Relaxed structures: Cs2Se2O5

In Cs2Se2O5, one Se atom in 6 (6-fold site) was replaced by Sb or Bi. All runs used one cell of 27 atoms, in which the atoms and the lattice relaxed.

Sb substituting for Se (6-fold site) in Cs2Se2O5 (P1), 1 in 6, spin-polarized, relaxed in PBEsol:
27
Lattice="6.4198 -5.0247 0.1706 4.0367 2.5481 -6.4658 2.1794 7.3794 7.4787" pbc="T T T"
O 9.531 -0.813 -3.971
Cs 7.134 1.792 -2.905
O 5.58 -0.581 -2.409
Sb 3.858 4.273 -2.401
O 5.74 4.337 -2.378
O 3.656 2.213 -2.114
O 1.587 1.773 -0.461
Se 3.241 1.948 -0.398
O 10.665 2.031 -0.342
O 7.932 1.787 -0.011
O 3.519 3.56 0.105
O 7.833 7.008 0.127
O 3.046 -1.267 0.64
Cs 6.345 -0.973 0.683
Cs 6.421 4.457 0.697
Se 9.319 1.905 0.912
Se 9.251 7.116 1.011
Cs 6.143 9.39 1.339
O 9.343 3.464 1.518
O 6.331 -0.094 3.48
O 6.036 5.44 3.536
Cs 3.125 4.25 3.671
Cs 9.193 4.261 4.324
Se 6.378 0.863 4.846
O 7.897 1.538 4.909
Se 6.194 6.23 4.997
O 6.472 4.738 6.138

Sb substituting for Se (6-fold site) in Cs2Se2O5 (P1), 1 in 6, spin-polarized, relaxed in r2SCAN:
27
Lattice="6.3699 -5.0156 0.1287 4.0447 2.5415 -6.4139 2.241 7.5304 7.5217" pbc="T T T"
O 9.435 -0.766 -3.898
Cs 7.143 1.86 -2.922
O 5.501 -0.515 -2.416
Sb 3.83 4.3 -2.306
O 5.697 4.403 -2.311
O 3.662 2.275 -1.988
O 10.686 2.188 -0.378
O 1.634 1.727 -0.347
Se 3.272 1.945 -0.277
O 8 1.849 -0.004
O 7.912 7.066 0.191
O 3.505 3.527 0.282
O 3.048 -1.361 0.59
Cs 6.347 -0.911 0.662
Cs 6.454 4.504 0.768
Se 9.389 1.972 0.897
Se 9.344 7.191 1.028
Cs 6.214 9.433 1.468
O 9.382 3.496 1.56
O 6.292 0.181 3.424
O 6.06 5.7 3.523
Cs 3.149 4.334 3.659
Cs 9.238 4.429 4.364
Se 6.374 1.072 4.819
O 7.896 1.713 4.889
Se 6.197 6.428 5.007
O 6.493 4.896 6.071
